Relaxed structures: SiC

In SiC, every Si atom was replaced by Ge or Sn. Each began in the structure of SiC, and the atoms and the lattice relaxed within its symmetry.

SiC (Imm2), unstable to distortion according to a learned potential, relaxed in rev-vdW-DF2 (VASP):
{"group": "Imm2", "cell": {"a": 2.917, "b": 13.057, "c": 5.677}, "sites": [["C", "2a", 0, 0, 0.8723], ["C", "2b", 0, 0.5, 0.2746], ["C", "4d", 0, 0.2498, 0.0876], ["Si", "2a", 0, 0, 0.1859], ["Si", "2b", 0, 0.5, 0.9607], ["Si", "4d", 0, 0.2541, 0.7656]]}

SiC (Imm2), unstable to distortion according to a learned potential, relaxed in r2SCAN+rVV10 (VASP):
{"group": "Imm2", "cell": {"a": 2.908, "b": 13.821, "c": 5.634}, "sites": [["C", "2a", 0, 0, 0.722], ["C", "2b", 0, 0.5, 0.1215], ["C", "4d", 0, 0.2497, 0.9168], ["Si", "2a", 0, 0, 0.0354], ["Si", "2b", 0, 0.5, 0.8083], ["Si", "4d", 0, 0.2484, 0.2395]]}

GeC (Imm2), unstable to distortion according to a learned potential, relaxed in rev-vdW-DF2 (VASP):
{"group": "Imm2", "cell": {"a": 3.02, "b": 14.195, "c": 5.946}, "sites": [["C", "2a", 0, 0, 0.7031], ["C", "2b", 0, 0.5, 0.1145], ["C", "4d", 0, 0.2484, 0.9303], ["Ge", "2a", 0, 0, 0.0172], ["Ge", "2b", 0, 0.5, 0.8011], ["Ge", "4d", 0, 0.2492, 0.2518]]}

GeC (Imm2), unstable to distortion according to a learned potential, relaxed in r2SCAN+rVV10 (VASP):
{"group": "Imm2", "cell": {"a": 3.043, "b": 14.287, "c": 5.831}, "sites": [["C", "2a", 0, 0, 0.8817], ["C", "2b", 0, 0.5, 0.287], ["C", "4d", 0, 0.2507, 0.0775], ["Ge", "2a", 0, 0, 0.1969], ["Ge", "2b", 0, 0.5, 0.9715], ["Ge", "4d", 0, 0.2502, 0.754]]}

SnC (Imm2), unstable to distortion according to a learned potential, relaxed in rev-vdW-DF2 (VASP):
{"group": "Imm2", "cell": {"a": 3.455, "b": 10.676, "c": 6.973}, "sites": [["C", "2a", 0, 0, 0.3602], ["C", "2b", 0, 0.5, 0.7954], ["C", "4d", 0, 0.2553, 0.085], ["Sn", "2a", 0, 0, 0.0085], ["Sn", "2b", 0, 0.5, 0.1332], ["Sn", "4d", 0, 0.2819, 0.7664]]}

SnC (Imm2), unstable to distortion according to a learned potential, relaxed in r2SCAN+rVV10 (VASP) (doubtful: it relaxed to a cell whose proportions differ from the given one's by over 8%):
{"group": "Imm2", "cell": {"a": 3.601, "b": 10.843, "c": 6.48}, "sites": [["C", "2a", 0, 0, 0.6087], ["C", "2b", 0, 0.5, 0.2332], ["C", "4d", 0, 0.2527, 0.913], ["Sn", "2a", 0, 0, 0.9795], ["Sn", "2b", 0, 0.5, 0.8702], ["Sn", "4d", 0, 0.2868, 0.2412]]}

GeC (Imm2), held on the lattice of SiC, relaxed in rev-vdW-DF2 (VASP):
{"group": "Imm2", "cell": {"a": 2.936, "b": 13.286, "c": 5.653}, "sites": [["C", "2a", 0, 0, 0.1222], ["C", "2b", 0, 0.5, 0.7079], ["C", "4d", 0, 0.2547, 0.9245], ["Ge", "2a", 0, 0, 0.8054], ["Ge", "2b", 0, 0.5, 0.0248], ["Ge", "4d", 0, 0.2517, 0.2454]]}

GeC (Imm2), held on the lattice of SiC, relaxed in r2SCAN+rVV10 (VASP):
{"group": "Imm2", "cell": {"a": 2.919, "b": 14.078, "c": 5.62}, "sites": [["C", "2a", 0, 0, 0.7126], ["C", "2b", 0, 0.5, 0.1239], ["C", "4d", 0, 0.2477, 0.9214], ["Ge", "2a", 0, 0, 0.0289], ["Ge", "2b", 0, 0.5, 0.8077], ["Ge", "4d", 0, 0.249, 0.242]]}
